NiAgSn6 (P-3)

This crystal was modelled from NiAgSn6 (R-3) by rearranging the Ni and Ag atoms into a pattern of space group P-3.

Method
r2SCAN: meta-GGA DFT (our DFT code), gave the structure
HSE06: hybrid DFT (our DFT code), at the r2SCAN geometry
PBEsol: plane-wave DFT (our DFT code), relaxed for itself
PET-OMat-S: machine-learned potential, relaxed for itself

Computing times, on virtual CPUs of a shared AMD EPYC server
Method | k-points | One run
r2SCAN (our DFT code) | 6×6×2 | 84 s on 2 CPUs
r2SCAN (VASP) | 6×6×2 | not given
PBEsol (our DFT code) | 6×6×2 | 64 s on 2 CPUs
MVS (VASP) | 6×6×2 | not given
r2SCAN (our DFT code, second run) | 6×6×2 | 85 s on 8 CPUs
HSE06 (our DFT code) | 6×6×2 | 70 s on 16 CPUs
PET-OMat-S | n/a | under 1 s on 1 CPU
One run is the wall time to compute the 24-atom cell from scratch, at fixed geometry with those k-points, plus any analysis of its bands, orbitals and charges, which differs between methods.

The properties listed below are for a state with no moment on Ni. HSE06 tends to make a metal's bands too wide and its moments too large, so a GGA is often nearer to measurement. The density of states is a broadened average over interpolated bands, and can be 20% or more from the value at the Fermi level itself. The k-mesh alone can make changes of about 3% in the density of states, so its trend here is hardly resolved.

Properties
Property | Method and value
Formation energy (eV/atom) | r2SCAN gives 0.130, PBEsol gives −0.016, PET-OMat-S gives 0.017
Volume per atom (Å³) | r2SCAN gives 24.08, PBEsol gives 23.43, PET-OMat-S gives 24.74
Density of states within 0.4 eV of E_F (states/eV per atom) | r2SCAN gives 0.42, HSE06 gives 0.37, PBEsol gives 0.45

It has no band gap in r2SCAN. It has none in HSE06 either.

Stability
At 0 K, PBEsol finds almost no stiffness against one strain. In r2SCAN another ordering, of space group R-3, lies 30 meV/atom lower.

Structure
data_NiAgSn6
_symmetry_space_group_name_H-M 'P-3'
_symmetry_Int_Tables_number 147
_cell_length_a 6.528
_cell_length_b 6.528
_cell_length_c 15.664
_cell_angle_alpha 90
_cell_angle_beta 90
_cell_angle_gamma 120
loop_
_atom_site_label
_atom_site_fract_x
_atom_site_fract_y
_atom_site_fract_z
Ni1 0 0 0
Ag1 0.6667 0.3333 0.3178
Ag2 0 0 0.5
Ni2 0.3333 0.6667 0.1578
Sn1 0.0566 0.3987 0.4145
Sn2 0.2547 0.3019 0.2429
Sn3 0.3633 0.0286 0.0791